Relaxed structures: Ba2Sr3Ga5Sn

In Ba2Sr3Ga5Sn, one Sn atom in 4 was replaced by As, In or Sb. All runs used one cell of 44 atoms, in which the atoms and the lattice relaxed.

Ba2Sr3Ga5Sn (P-6m2), relaxed in r2SCAN:
{"group": "P-6m2", "cell": {"a": 5.858, "c": 10.703}, "sites": [["Ba", "2i", "2/3", "1/3", 0.201], ["Ga", "2g", 0, 0, 0.3202], ["Ga", "3k", 0.3566, 0.1783, 0.5], ["Sn", "1c", "1/3", "2/3", 0], ["Sr", "1a", 0, 0, 0], ["Sr", "2h", "1/3", "2/3", 0.3316]]}

Ba2Sr3Ga5Sn (P-6m2), relaxed in HSE06:
{"group": "P-6m2", "cell": {"a": 5.885, "c": 10.732}, "sites": [["Ba", "2i", "2/3", "1/3", 0.2012], ["Ga", "2g", 0, 0, 0.3188], ["Ga", "3k", 0.3553, 0.1776, 0.5], ["Sn", "1c", "1/3", "2/3", 0], ["Sr", "1a", 0, 0, 0], ["Sr", "2h", "1/3", "2/3", 0.3316]]}

As substituting for Sn in Ba2Sr3Ga5Sn (P-6m2), 1 in 4, relaxed in r2SCAN:
{"group": "P-6m2", "cell": {"a": 11.679, "c": 10.649}, "sites": [["As", "1a", 0, 0, 0], ["Ba", "2i", "2/3", "1/3", 0.1981], ["Ba", "6n", 0.1688, 0.3376, 0.2052], ["Ga", "2h", "1/3", "2/3", 0.3206], ["Ga", "3k", 0.2435, 0.487, 0.5], ["Ga", "3k", 0.5107, 0.2554, 0.5], ["Ga", "6m", 0.0117, 0.2543, 0.5], ["Ga", "6n", 0.3309, 0.1654, 0.3188], ["Sn", "3j", 0.5012, 0.0023, 0], ["Sr", "1c", "1/3", "2/3", 0], ["Sr", "2g", 0, 0, 0.3245], ["Sr", "3j", 0.3222, 0.1611, 0], ["Sr", "6n", 0.5006, 0.0013, 0.3314]]}

As substituting for Sn in Ba2Sr3Ga5Sn (P-6m2), 1 in 4, relaxed in PBEsol:
{"group": "P-6m2", "cell": {"a": 11.56, "c": 10.474}, "sites": [["As", "1c", "1/3", "2/3", 0], ["Ba", "2g", 0, 0, 0.1984], ["Ba", "6n", 0.5019, 0.0037, 0.2038], ["Ga", "2i", "2/3", "1/3", 0.3163], ["Ga", "3k", 0.0781, 0.1563, 0.5], ["Ga", "3k", 0.5772, 0.1544, 0.5], ["Ga", "6m", 0.0794, 0.4239, 0.5], ["Ga", "6n", 0.1675, 0.3351, 0.315], ["Sn", "3j", 0.3304, 0.1652, 0], ["Sr", "1e", "2/3", "1/3", 0], ["Sr", "2h", "1/3", "2/3", 0.3234], ["Sr", "3j", 0.1723, 0.3445, 0], ["Sr", "6n", 0.3325, 0.1662, 0.3309]]}

As substituting for Sn in Ba2Sr3Ga5Sn (P-6m2), 1 in 4, relaxed in HSE06:
{"group": "P-6m2", "cell": {"a": 11.732, "c": 10.683}, "sites": [["As", "1a", 0, 0, 0], ["Ba", "2i", "2/3", "1/3", 0.1977], ["Ba", "6n", 0.1689, 0.3378, 0.2059], ["Ga", "2h", "1/3", "2/3", 0.3191], ["Ga", "3k", 0.2439, 0.4878, 0.5], ["Ga", "3k", 0.5103, 0.2551, 0.5], ["Ga", "6m", 0.0112, 0.2541, 0.5], ["Ga", "6n", 0.3308, 0.1654, 0.3176], ["Sn", "3j", 0.5011, 0.0022, 0], ["Sr", "1c", "1/3", "2/3", 0], ["Sr", "2g", 0, 0, 0.3244], ["Sr", "3j", 0.3217, 0.1609, 0], ["Sr", "6n", 0.5007, 0.0014, 0.3314]]}

In substituting for Sn in Ba2Sr3Ga5Sn (P-6m2), 1 in 4, relaxed in r2SCAN:
{"group": "P-6m2", "cell": {"a": 11.738, "c": 10.708}, "sites": [["Ba", "2i", "2/3", "1/3", 0.2004], ["Ba", "6n", 0.1672, 0.3344, 0.2005], ["Ga", "2h", "1/3", "2/3", 0.32], ["Ga", "3k", 0.2444, 0.4889, 0.5], ["Ga", "3k", 0.5121, 0.256, 0.5], ["Ga", "6m", 0.012, 0.2565, 0.5], ["Ga", "6n", 0.3326, 0.1663, 0.3208], ["In", "1a", 0, 0, 0], ["Sn", "3j", 0.5001, 0.0001, 0], ["Sr", "1c", "1/3", "2/3", 0], ["Sr", "2g", 0, 0, 0.3325], ["Sr", "3j", 0.3338, 0.1669, 0], ["Sr", "6n", 0, 0.5, 0.3317]]}

In substituting for Sn in Ba2Sr3Ga5Sn (P-6m2), 1 in 4, relaxed in PBEsol:
{"group": "P-6m2", "cell": {"a": 11.613, "c": 10.534}, "sites": [["Ba", "2g", 0, 0, 0.2007], ["Ba", "6n", 0.5008, 0.0015, 0.2012], ["Ga", "2i", "2/3", "1/3", 0.3159], ["Ga", "3k", 0.0776, 0.1552, 0.5], ["Ga", "3k", 0.5779, 0.1559, 0.5], ["Ga", "6m", 0.0772, 0.4221, 0.5], ["Ga", "6n", 0.1671, 0.3343, 0.3168], ["In", "1c", "1/3", "2/3", 0], ["Sn", "3j", 0.333, 0.1665, 0], ["Sr", "1e", "2/3", "1/3", 0], ["Sr", "2h", "1/3", "2/3", 0.3322], ["Sr", "3j", 0.1662, 0.3325, 0], ["Sr", "6n", 0.3332, 0.1666, 0.3312]]}

In substituting for Sn in Ba2Sr3Ga5Sn (P-6m2), 1 in 4, relaxed in HSE06:
{"group": "P-6m2", "cell": {"a": 11.795, "c": 10.741}, "sites": [["Ba", "2i", "2/3", "1/3", 0.2002], ["Ba", "6n", 0.1673, 0.3345, 0.2002], ["Ga", "2h", "1/3", "2/3", 0.3186], ["Ga", "3k", 0.2448, 0.4896, 0.5], ["Ga", "3k", 0.5113, 0.2556, 0.5], ["Ga", "6m", 0.0112, 0.256, 0.5], ["Ga", "6n", 0.3326, 0.1663, 0.319], ["In", "1a", 0, 0, 0], ["Sn", "3j", 0.5001, 0.0001, 0], ["Sr", "1c", "1/3", "2/3", 0], ["Sr", "2g", 0, 0, 0.3323], ["Sr", "3j", 0.334, 0.167, 0], ["Sr", "6n", 0.5, 0.0001, 0.3314]]}

Sb substituting for Sn in Ba2Sr3Ga5Sn (P-6m2), 1 in 4, relaxed in r2SCAN:
{"group": "P-6m2", "cell": {"a": 11.716, "c": 10.69}, "sites": [["Ba", "2i", "2/3", "1/3", 0.2029], ["Ba", "6n", 0.168, 0.3359, 0.2048], ["Ga", "2h", "1/3", "2/3", 0.3208], ["Ga", "3k", 0.2437, 0.4874, 0.5], ["Ga", "3k", 0.511, 0.2555, 0.5], ["Ga", "6m", 0.0119, 0.2554, 0.5], ["Ga", "6n", 0.3318, 0.1659, 0.3197], ["Sb", "1a", 0, 0, 0], ["Sn", "3j", 0.5001, 0.0001, 0], ["Sr", "1c", "1/3", "2/3", 0], ["Sr", "2g", 0, 0, 0.3308], ["Sr", "3j", 0.335, 0.1675, 0], ["Sr", "6n", 0.5003, 0.0005, 0.3315]]}

Sb substituting for Sn in Ba2Sr3Ga5Sn (P-6m2), 1 in 4, relaxed in PBEsol:
{"group": "P-6m2", "cell": {"a": 11.585, "c": 10.526}, "sites": [["Ba", "2i", "2/3", "1/3", 0.203], ["Ba", "6n", 0.1676, 0.3353, 0.204], ["Ga", "2h", "1/3", "2/3", 0.3166], ["Ga", "3k", 0.2441, 0.4882, 0.5], ["Ga", "3k", 0.5105, 0.2553, 0.5], ["Ga", "6m", 0.0113, 0.2551, 0.5], ["Ga", "6n", 0.3322, 0.1661, 0.3158], ["Sb", "1a", 0, 0, 0], ["Sn", "3j", 0.5001, 0.0001, 0], ["Sr", "1c", "1/3", "2/3", 0], ["Sr", "2g", 0, 0, 0.33], ["Sr", "3j", 0.3346, 0.1673, 0], ["Sr", "6n", 0.5001, 0.0003, 0.331]]}

Sb substituting for Sn in Ba2Sr3Ga5Sn (P-6m2), 1 in 4, relaxed in HSE06:
{"group": "P-6m2", "cell": {"a": 11.771, "c": 10.709}, "sites": [["Ba", "2i", "2/3", "1/3", 0.2031], ["Ba", "6n", 0.1679, 0.3358, 0.2047], ["Ga", "2h", "1/3", "2/3", 0.3192], ["Ga", "3k", 0.244, 0.488, 0.5], ["Ga", "3k", 0.5104, 0.2552, 0.5], ["Ga", "6m", 0.0114, 0.255, 0.5], ["Ga", "6n", 0.3316, 0.1658, 0.3182], ["Sb", "1a", 0, 0, 0], ["Sn", "3j", 0.5001, 0.0001, 0], ["Sr", "1c", "1/3", "2/3", 0], ["Sr", "2g", 0, 0, 0.3305], ["Sr", "3j", 0.3352, 0.1676, 0], ["Sr", "6n", 0.5002, 0.0004, 0.3314]]}
